Crystal record: ReW3S8 (R3m)

This crystal was built from MoS2 (R3m) by replacing Mo by W, then replacing 25% of the W by Re in an ordered pattern.

Structure relaxed by PBE+D3(BJ) in the program VASP.

Computing times, on virtual CPUs of a shared server
Method | k-points | One run
PBE+D3(BJ) (VASP) | 6×6×6 | 2.3 min on 2 CPUs
r2SCAN+rVV10 (VASP) | 6×6×6 | 4.5 min on 2 CPUs
One run is the wall time to compute the 12-atom cell from scratch, at fixed geometry with those k-points, plus any analysis of its bands, orbitals and charges, which differs between methods.

The density of states is a broadened average over interpolated bands, and can be 20% or more from the value at the Fermi level itself. The orbitals' densities at the program's own Fermi level add up to more than the PBE+D3(BJ) density of states. Two such values in three are over 10% too low, and some by half. The formation energy's elemental references include the S8 molecule.

The crystal is trigonal (R3m). Its primitive cell in extended XYZ format, in Å:
12
Lattice="3.1314 5.4237 0 3.1314 -5.4237 0 0 -3.6158 -6.0493" pbc="T T T"
S 3.131 3.623 -1.585
S 4.703 0.9 -1.585
S 1.56 0.9 -1.585
S 3.131 -1.808 -1.591
S 3.131 -5.424 -4.453
S 1.557 -2.717 -4.457
S 4.706 -2.717 -4.457
S 3.131 0.011 -4.457
Re 3.131 1.808 -6.041
W 1.573 -6.324 -6.045
W 4.69 -6.324 -6.045
W 3.131 -3.624 -6.045

Property | PBE+D3(BJ)
Formation energy (eV/atom) | −0.799
Volume per atom (Å³) | 17.12
Density of states within 0.4 eV of E_F (states/eV per atom) | 0.31

It has no band gap in PBE+D3(BJ), and the states at the Fermi level are mainly W d, Re d and S p.

Its PBE+D3(BJ) energy of mixing from WS2 and ReS2 in the R3m structure is +4 meV/atom.